Relaxed structures: Sc5In3

The crystal structure of Sc5In3 was changed from P4/mmm to C2/m, I4/mmm, P63/mcm or Cmmm. The composition was held, and the atoms and the lattice relaxed within each structure's symmetry.

Sc5In3 (P4/mmm), relaxed in PBEsol (Quantum ESPRESSO):
{"group": "P4/mmm", "cell": {"a": 3.253, "c": 16.799}, "sites": [["In", "1b", 0, 0, 0.5], ["In", "2h", 0.5, 0.5, 0.1216], ["Sc", "1a", 0, 0, 0], ["Sc", "2g", 0, 0, 0.2436], ["Sc", "2h", 0.5, 0.5, 0.3773]]}
